Relaxed structures: ScInSi2O7

In ScInSi2O7, every In atom was replaced by Al, Ga, Y or La. Each began in the structure of ScInSi2O7, and the atoms and the lattice relaxed within its symmetry.

ScGaSi2O7 (C2), held on the lattice of ScInSi2O7, relaxed in PBEsol (Quantum ESPRESSO):
{"group": "C2", "cell": {"a": 6.563, "b": 8.56, "c": 4.709, "beta": 102.71}, "sites": [["Ga", "2a", 0, 0.3167, 0], ["O", "2b", 0, 0.9696, 0.5], ["O", "4c", 0.1051, 0.5041, 0.2782], ["O", "4c", 0.2175, 0.1623, 0.2132], ["O", "4c", 0.2471, 0.8449, 0.1985], ["Sc", "2a", 0, 0.6933, 0], ["Si", "4c", 0.2221, 0.999, 0.4045]]}
